Computed properties of ScBiGa2O6 (R3)

ScBiGa2O6 was derived from BiGaO3 (R3c) by replacing 50% of the Bi by Y in an ordered pattern, then replacing Y by Sc.

We optimised the atoms and lattice with plane-wave PBE in VASP, keeping the symmetry. We then ran G0W0@PBE (VASP) on the result. For comparison we relaxed it with the machine-learned potential SevenNet-0+D3(BJ).

Computing times, on virtual CPUs of a shared server
Method | k-points | One run
PBE (VASP) | 5×5×5 | 3 min on 1 CPU
G0W0@PBE (VASP) | 3×3×3 | 26 min on 16 CPUs
SevenNet-0+D3(BJ) | n/a | under 1 s on 1 CPU
One run is the wall time to compute the 10-atom cell from scratch, at fixed geometry with those k-points, plus any analysis of its bands, orbitals and charges, which differs between methods.

The G0W0@PBE k-mesh misses a band edge, which was reached by a step of 0.10 eV along the PBE bands. Spin-orbit coupling is left out of the properties listed below, though the crystal holds Bi.

The crystal is trigonal (R3). Its primitive cell in extended XYZ format, in Å:
10
Lattice="2.7088 1.5639 4.6593 -2.7088 1.5639 4.6593 0 -3.1279 4.6593" pbc="T T T"
O -1.643 -0.156 8.244
O 0.686 1.501 8.244
O 0.957 -1.345 8.244
O -1.224 1.214 5.962
O -0.439 -1.667 5.962
O 1.663 0.453 5.962
Ga 0 0 6.864
Ga 0 0 13.804
Sc 0 0 2.826
Bi 0 0 10.009

Property | Method and value
Band gap (eV) | PBE gives 2.70, G0W0@PBE gives 3.95
Formation energy (eV/atom) | PBE gives −2.028, SevenNet-0+D3(BJ) gives −2.169
Volume per atom (Å³) | PBE gives 11.84, SevenNet-0+D3(BJ) gives 11.46
Mean static permittivity | PBE gives 27.8
Bulk modulus (GPa) | PBE gives 134, SevenNet-0+D3(BJ) gives 143
Harmonic-mean electron mass (m_e) | PBE gives 0.713

In PBE the gap is indirect; the valence edge is mainly O p; the conduction edge is mainly Ga s and O p.

At 0 K, PBE finds no imaginary vibration at the zone centre.